Relaxed structures: Ba2FeTaO6

In Ba2FeTaO6, the spins of the Fe atoms were started parallel, alternating in sign from one plane of Fe to the next, or absent. The atoms, the lattice and the sizes of the moments relaxed in each state.

Ba2FeTaO6 (P4/mmm), spins ferromagnetic, relaxed in PBE (VASP):
{"group": "P4/mmm", "cell": {"a": 4.035, "c": 8.536}, "sites": [["Ba", "2h", 0.5, 0.5, 0.2718], ["Fe", "1b", 0, 0, 0.5], ["O", "2e", 0, 0.5, 0.5], ["O", "2f", 0, 0.5, 0], ["O", "2g", 0, 0, 0.2321], ["Ta", "1a", 0, 0, 0]]}

Ba2FeTaO6 (P4/mmm), spins alternating (001) planes, relaxed in PBE (VASP):
{"group": "P4/mmm", "cell": {"a": 4.035, "c": 8.541}, "sites": [["Ba", "2h", 0.5, 0.5, 0.2718], ["Fe", "1b", 0, 0, 0.5], ["O", "2e", 0, 0.5, 0.5], ["O", "2f", 0, 0.5, 0], ["O", "2g", 0, 0, 0.232], ["Ta", "1a", 0, 0, 0]]}

Ba2FeTaO6 (started in P4/mmm), spins alternating (100) planes, relaxed in PBE (VASP):
{"group": "Pmmm", "cell": {"a": 4.03, "b": 4.04, "c": 8.519}, "sites": [["Ba", "2t", 0.5, 0.5, 0.2719], ["Fe", "1c", 0, 0, 0.5], ["O", "1b", 0.5, 0, 0], ["O", "1d", 0.5, 0, 0.5], ["O", "1e", 0, 0.5, 0], ["O", "1g", 0, 0.5, 0.5], ["O", "2q", 0, 0, 0.2326], ["Ta", "1a", 0, 0, 0]]}

Ba2FeTaO6 (P4/mmm), spins alternating (110) planes, relaxed in PBE (VASP):
{"group": "P4/mmm", "cell": {"a": 4.059, "c": 8.433}, "sites": [["Ba", "2h", 0.5, 0.5, 0.2731], ["Fe", "1b", 0, 0, 0.5], ["O", "2e", 0, 0.5, 0.5], ["O", "2f", 0, 0.5, 0], ["O", "2g", 0, 0, 0.2344], ["Ta", "1a", 0, 0, 0]]}

Ba2FeTaO6 (P4/mmm), no spin, relaxed in PBE (VASP):
{"group": "P4/mmm", "cell": {"a": 4.05, "c": 8.062}, "sites": [["Ba", "2h", 0.5, 0.5, 0.2756], ["Fe", "1b", 0, 0, 0.5], ["O", "2e", 0, 0.5, 0.5], ["O", "2f", 0, 0.5, 0], ["O", "2g", 0, 0, 0.246], ["Ta", "1a", 0, 0, 0]]}
